Relaxed structures: Sc2Ge2O7

In Sc2Ge2O7, one Ge atom in 6 was replaced by Si, In or Sn. All runs used one cell of 33 atoms, in which the atoms and the lattice relaxed.

Sc2Ge2O7 (C2/m), relaxed in r2SCAN+D3(BJ)-ATM:
{"group": "C2/m", "cell": {"a": 6.557, "b": 8.676, "c": 4.913, "beta": 102.61}, "sites": [["Ge", "4i", 0.2373, 0, 0.4042], ["O", "2c", 0, 0, 0.5], ["O", "4i", 0.0869, 0.5, 0.27], ["O", "8j", 0.2386, 0.1673, 0.2053], ["Sc", "4g", 0, 0.3091, 0]]}

Si substituting for Ge in Sc2Ge2O7 (C2/m), 1 in 6, relaxed in HSE06:
33
Lattice="-5.4655 0 -4.7508 -4.3214 -4.3431 4.777 -4.3214 4.3431 4.777" pbc="T T T"
Si -4.431 0 -2.836
O -5.975 0 -2.399
Ge -7.641 0 -1.908
O -3.595 0 -1.414
O -7.846 -1.447 -0.938
O -7.846 1.447 -0.938
Sc -6.523 -2.704 0.037
Sc -9.776 -1.677 0.031
Sc -9.776 1.677 0.031
Sc -6.523 2.704 0.037
O -8.482 -3 1.033
O -5.201 -1.437 0.985
O -5.201 1.437 0.985
O -8.482 3 1.033
O -9.484 0 1.284
O -2.958 0 1.268
Ge -5.432 0 1.952
O -7.067 0 2.479
Ge -8.751 0 2.881
O -11.037 0 3.467
O -4.571 0 3.482
O -5.684 -2.89 3.794
O -8.935 -1.468 3.812
O -8.935 1.468 3.812
O -5.684 2.89 3.794
Sc -7.595 -2.706 4.739
Sc -7.595 2.706 4.739
O -6.276 -1.444 5.74
O -6.276 1.444 5.74
O -10.423 0 6.033
Ge -6.469 0 6.702
O -8.037 0 7.411
Ge -9.745 0 7.635

Si substituting for Ge in Sc2Ge2O7 (C2/m), 1 in 6, relaxed in PBEsol:
33
Lattice="-5.4335 0 -4.778 -4.2752 -4.3419 4.7803 -4.2752 4.3419 4.7803" pbc="T T T"
Si -4.415 0 -2.852
O -5.952 0 -2.386
Ge -7.654 0 -1.935
O -3.528 0 -1.446
O -7.792 -1.479 -0.973
O -7.792 1.479 -0.973
Sc -6.472 -2.695 0.013
Sc -9.688 -1.691 0.003
Sc -9.688 1.691 0.003
Sc -6.472 2.695 0.013
O -8.41 -2.995 1.01
O -5.181 -1.44 0.977
O -5.181 1.44 0.977
O -8.41 2.995 1.01
O -9.348 0 1.217
O -2.929 0 1.217
Ge -5.407 0 1.959
O -6.978 0 2.675
Ge -8.727 0 2.877
O -10.873 0 3.413
O -4.435 0 3.446
O -5.639 -2.86 3.777
O -8.877 -1.51 3.783
O -8.877 1.51 3.783
O -5.639 2.86 3.777
Sc -7.525 -2.701 4.722
Sc -7.525 2.701 4.722
O -6.215 -1.45 5.735
O -6.215 1.45 5.735
O -10.288 0 5.988
Ge -6.418 0 6.703
O -7.936 0 7.533
Ge -9.681 0 7.631

Si substituting for Ge in Sc2Ge2O7 (C2/m), 1 in 6, relaxed in r2SCAN:
33
Lattice="-5.4852 0 -4.7567 -4.3275 -4.3339 4.7722 -4.3275 4.3339 4.7722" pbc="T T T"
Si -4.449 0 -2.837
O -5.997 0 -2.411
Ge -7.667 0 -1.928
O -3.608 0 -1.419
O -7.87 -1.451 -0.96
O -7.87 1.451 -0.96
Sc -6.542 -2.691 0.028
Sc -9.8 -1.68 0.018
Sc -9.8 1.68 0.018
Sc -6.542 2.691 0.028
O -8.495 -2.992 1.027
O -5.216 -1.436 0.988
O -5.216 1.436 0.988
O -8.495 2.992 1.027
O -9.487 0 1.258
O -2.959 0 1.252
Ge -5.455 0 1.958
O -7.079 0 2.516
Ge -8.779 0 2.867
O -11.051 0 3.45
O -4.573 0 3.477
O -5.702 -2.874 3.778
O -8.964 -1.477 3.789
O -8.964 1.477 3.789
O -5.702 2.874 3.778
Sc -7.612 -2.696 4.727
Sc -7.612 2.696 4.727
O -6.288 -1.444 5.741
O -6.288 1.444 5.741
O -10.423 0 6.011
Ge -6.489 0 6.704
O -8.043 0 7.45
Ge -9.762 0 7.621

Si substituting for Ge in Sc2Ge2O7 (C2/m), 1 in 6, relaxed in r2SCAN+D3(BJ)-ATM:
33
Lattice="-5.4774 0 -4.7549 -4.3141 -4.3222 4.7621 -4.3141 4.3222 4.7621" pbc="T T T"
Si -4.441 0 -2.835
O -5.987 0 -2.411
Ge -7.659 0 -1.935
O -3.597 0 -1.421
O -7.856 -1.452 -0.97
O -7.856 1.452 -0.97
Sc -6.527 -2.681 0.022
Sc -9.778 -1.679 0.008
Sc -9.778 1.679 0.008
Sc -6.527 2.681 0.022
O -8.473 -2.981 1.02
O -5.205 -1.434 0.986
O -5.205 1.434 0.986
O -8.473 2.981 1.02
O -9.459 0 1.242
O -2.95 0 1.242
Ge -5.445 0 1.955
O -7.062 0 2.525
Ge -8.767 0 2.855
O -11.014 0 3.432
O -4.553 0 3.466
O -5.69 -2.861 3.762
O -8.945 -1.481 3.769
O -8.945 1.481 3.769
O -5.69 2.861 3.762
Sc -7.592 -2.686 4.713
Sc -7.592 2.686 4.713
O -6.27 -1.442 5.731
O -6.27 1.442 5.731
O -10.387 0 5.989
Ge -6.471 0 6.694
O -8.017 0 7.455
Ge -9.738 0 7.601

In substituting for Ge in Sc2Ge2O7 (C2/m), 1 in 6, spin-polarized, relaxed in HSE06:
33
Lattice="-5.3809 0 -4.8817 -4.335 -4.4357 4.9969 -4.335 4.4357 4.9969" pbc="T T T"
In -4.129 0 -2.935
O -6.148 0 -2.464
Ge -7.861 0 -1.833
O -7.783 -1.49 -0.952
O -3.605 0 -1.019
O -7.783 1.49 -0.952
Sc -6.501 -2.735 0.045
Sc -6.501 2.735 0.045
Sc -9.7 -1.673 0.124
Sc -9.7 1.673 0.124
O -8.352 -2.752 1.013
O -8.352 2.752 1.013
O -5.214 -1.448 1.07
O -5.214 1.448 1.07
O -2.879 0 1.345
O -9.395 0 1.48
Ge -5.455 0 2.022
O -6.962 0 2.838
Ge -8.684 0 3.105
O -4.433 0 3.51
O -11.09 0 3.71
O -5.61 -2.992 4.008
O -5.61 2.992 4.008
O -8.898 -1.466 4.067
O -8.898 1.466 4.067
Sc -7.573 -2.768 5.053
Sc -7.573 2.768 5.053
O -6.224 -1.451 5.999
O -6.224 1.451 5.999
O -10.608 0 6.489
Ge -6.436 0 6.973
O -8.122 0 7.363
Ge -9.703 0 8.032

In substituting for Ge in Sc2Ge2O7 (C2/m), 1 in 6, spin-polarized, relaxed in PBEsol:
33
Lattice="-5.4314 0 -4.9252 -4.2721 -4.3965 4.9272 -4.2721 4.3965 4.9272" pbc="T T T"
O -6.163 0 -3.079
In -4.159 0 -2.929
Ge -7.55 0 -2.033
O -7.711 -1.448 -1.069
O -7.711 1.448 -1.069
O -3.577 0 -1.01
Sc -6.478 -2.689 0.006
Sc -6.478 2.689 0.006
O -8.297 -2.656 0.952
O -5.158 -1.514 1.03
O -5.158 1.514 1.03
O -8.297 2.656 0.952
O -9.566 0 1.459
O -3.219 0 1.493
Ge -5.233 0 1.979
O -6.975 0 2.289
Ge -8.564 0 2.948
O -11.109 0 3.685
O -4.636 0 3.679
O -5.573 -2.937 3.939
O -8.797 -1.451 3.936
O -8.797 1.451 3.936
O -5.573 2.937 3.939
Sc -4.298 -1.658 4.94
Sc -4.298 1.658 4.94
Sc -7.535 -2.709 4.993
Sc -7.535 2.709 4.993
O -6.165 -1.493 5.954
O -6.165 1.493 5.954
O -10.526 0 6.362
Ge -6.255 0 6.916
O -8.01 0 7.222
Ge -9.599 0 7.91

In substituting for Ge in Sc2Ge2O7 (C2/m), 1 in 6, spin-polarized, relaxed in r2SCAN:
33
Lattice="-5.3932 0 -4.8842 -4.3289 -4.4297 4.9819 -4.3289 4.4297 4.9819" pbc="T T T"
In -4.182 0 -2.931
O -6.212 0 -2.639
Ge -7.819 0 -1.847
O -7.766 -1.498 -0.972
O -3.625 0 -1.019
O -7.766 1.498 -0.972
Sc -6.503 -2.732 0.049
Sc -6.503 2.732 0.049
Sc -9.701 -1.671 0.111
Sc -9.701 1.671 0.111
O -8.344 -2.716 1.035
O -8.344 2.716 1.035
O -5.2 -1.453 1.078
O -5.2 1.453 1.078
O -2.903 0 1.332
O -9.381 0 1.456
Ge -5.437 0 2.03
O -6.939 0 2.864
Ge -8.669 0 3.075
O -4.408 0 3.512
O -11.123 0 3.706
O -5.613 -2.981 3.987
O -8.902 -1.464 4.039
O -8.902 1.464 4.039
O -5.613 2.981 3.987
Sc -7.567 -2.741 5.021
Sc -7.567 2.741 5.021
O -6.213 -1.449 5.988
O -6.213 1.449 5.988
O -10.629 0 6.463
Ge -6.44 0 6.965
O -8.141 0 7.291
Ge -9.71 0 7.996

In substituting for Ge in Sc2Ge2O7 (C2/m), 1 in 6, spin-polarized, relaxed in r2SCAN+D3(BJ)-ATM:
33
Lattice="-5.3886 0 -4.8776 -4.3185 -4.4178 4.9678 -4.3185 4.4178 4.9678" pbc="T T T"
In -4.182 0 -2.928
O -6.209 0 -2.66
Ge -7.804 0 -1.851
O -7.754 -1.498 -0.98
O -3.619 0 -1.02
O -7.754 1.498 -0.98
Sc -6.491 -2.723 0.047
Sc -6.491 2.723 0.047
Sc -9.686 -1.668 0.105
Sc -9.686 1.668 0.105
O -8.326 -2.698 1.039
O -8.326 2.698 1.039
O -5.187 -1.452 1.076
O -5.187 1.452 1.076
O -2.899 0 1.325
O -9.37 0 1.444
Ge -5.424 0 2.026
O -6.926 0 2.858
Ge -8.655 0 3.059
O -4.398 0 3.506
O -11.106 0 3.694
O -5.602 -2.97 3.972
O -8.888 -1.463 4.02
O -8.888 1.463 4.02
O -5.602 2.97 3.972
Sc -7.552 -2.729 5.003
Sc -7.552 2.729 5.003
O -6.198 -1.449 5.973
O -6.198 1.449 5.973
O -10.609 0 6.437
Ge -6.423 0 6.947
O -8.126 0 7.263
Ge -9.693 0 7.969

Sn substituting for Ge in Sc2Ge2O7 (C2/m), 1 in 6, relaxed in HSE06:
33
Lattice="-5.446 0 -4.8777 -4.3078 -4.3945 4.9066 -4.3078 4.3945 4.9066" pbc="T T T"
Sn -4.172 0 -2.917
O -6.084 0 -2.777
Ge -7.595 0 -1.981
O -3.606 0 -1.068
O -7.788 -1.436 -1.018
O -7.788 1.436 -1.018
Sc -6.508 -2.68 -0.015
Sc -6.508 2.68 -0.015
O -8.363 -2.756 0.96
O -5.188 -1.489 1.02
O -5.188 1.489 1.02
O -8.363 2.756 0.96
O -9.537 0 1.433
O -3.164 0 1.452
Ge -5.298 0 1.972
O -7.004 0 2.346
Ge -8.607 0 2.941
O -4.653 0 3.627
O -11.18 0 3.654
O -5.605 -2.955 3.947
O -8.854 -1.44 3.927
O -8.854 1.44 3.927
O -5.605 2.955 3.947
Sc -4.319 -1.633 4.912
Sc -4.319 1.633 4.912
Sc -7.574 -2.709 4.99
Sc -7.574 2.709 4.99
O -6.213 -1.465 5.933
O -6.213 1.465 5.933
O -10.66 0 6.387
Ge -6.392 0 6.892
O -8.121 0 7.153
Ge -9.672 0 7.887

Sn substituting for Ge in Sc2Ge2O7 (C2/m), 1 in 6, relaxed in PBEsol:
33
Lattice="-5.4276 0 -4.8981 -4.2744 -4.3882 4.906 -4.2744 4.3882 4.906" pbc="T T T"
O -6.095 0 -2.906
Sn -4.158 0 -2.912
Ge -7.557 0 -1.998
O -7.748 -1.444 -1.028
O -3.613 0 -1.045
O -7.748 1.444 -1.028
Sc -6.471 -2.677 -0.01
Sc -6.471 2.677 -0.01
O -8.312 -2.725 0.972
O -5.146 -1.52 1.025
O -5.146 1.52 1.025
O -8.312 2.725 0.972
O -9.562 0 1.449
O -3.191 0 1.469
Ge -5.238 0 1.963
O -6.992 0 2.192
Ge -8.547 0 2.927
O -11.116 0 3.679
O -4.659 0 3.66
O -5.564 -2.943 3.933
O -8.786 -1.45 3.917
O -8.786 1.45 3.917
O -5.564 2.943 3.933
Sc -4.29 -1.647 4.911
Sc -4.29 1.647 4.911
Sc -7.522 -2.694 4.987
Sc -7.522 2.694 4.987
O -6.154 -1.498 5.936
O -6.154 1.498 5.936
O -10.589 0 6.368
Ge -6.269 0 6.891
O -8.036 0 7.086
Ge -9.572 0 7.866

Sn substituting for Ge in Sc2Ge2O7 (C2/m), 1 in 6, relaxed in r2SCAN:
33
Lattice="-5.4606 0 -4.886 -4.308 -4.3857 4.9023 -4.308 4.3857 4.9023" pbc="T T T"
Sn -4.178 0 -2.914
O -6.106 0 -2.848
Ge -7.594 0 -2.004
O -3.639 0 -1.054
O -7.796 -1.435 -1.037
O -7.796 1.435 -1.037
Sc -6.516 -2.671 -0.017
Sc -6.516 2.671 -0.017
O -8.367 -2.73 0.97
O -5.188 -1.501 1.03
O -5.188 1.501 1.03
O -8.367 2.73 0.97
O -9.564 0 1.429
O -3.182 0 1.46
Ge -5.291 0 1.972
O -7.015 0 2.29
Ge -8.605 0 2.92
O -4.679 0 3.641
O -11.211 0 3.659
O -5.611 -2.947 3.932
O -8.86 -1.439 3.91
O -8.86 1.439 3.91
O -5.611 2.947 3.932
Sc -4.321 -1.636 4.912
Sc -4.321 1.636 4.912
Sc -7.58 -2.694 4.985
Sc -7.58 2.694 4.985
O -6.208 -1.474 5.94
O -6.208 1.474 5.94
O -10.671 0 6.374
Ge -6.381 0 6.894
O -8.124 0 7.109
Ge -9.666 0 7.866

Sn substituting for Ge in Sc2Ge2O7 (C2/m), 1 in 6, relaxed in r2SCAN+D3(BJ)-ATM:
33
Lattice="-5.4542 0 -4.8828 -4.2947 -4.3729 4.8899 -4.2947 4.3729 4.8899" pbc="T T T"
O -6.101 0 -2.871
Sn -4.174 0 -2.91
Ge -7.58 0 -2.011
O -3.642 0 -1.05
O -7.781 -1.433 -1.045
O -7.781 1.433 -1.045
Sc -6.502 -2.661 -0.02
Sc -6.502 2.661 -0.02
O -8.347 -2.714 0.971
O -5.173 -1.505 1.031
O -5.173 1.505 1.031
O -8.347 2.714 0.971
O -9.555 0 1.422
O -3.182 0 1.457
Ge -5.273 0 1.966
O -7.002 0 2.259
Ge -8.583 0 2.903
O -4.674 0 3.637
O -11.191 0 3.65
O -5.597 -2.937 3.915
O -8.838 -1.437 3.892
O -8.838 1.437 3.892
O -5.597 2.937 3.915
Sc -4.307 -1.636 4.899
Sc -4.307 1.636 4.899
Sc -7.56 -2.682 4.97
Sc -7.56 2.682 4.97
O -6.187 -1.477 5.929
O -6.187 1.477 5.929
O -10.643 0 6.351
Ge -6.351 0 6.878
O -8.097 0 7.079
Ge -9.635 0 7.837
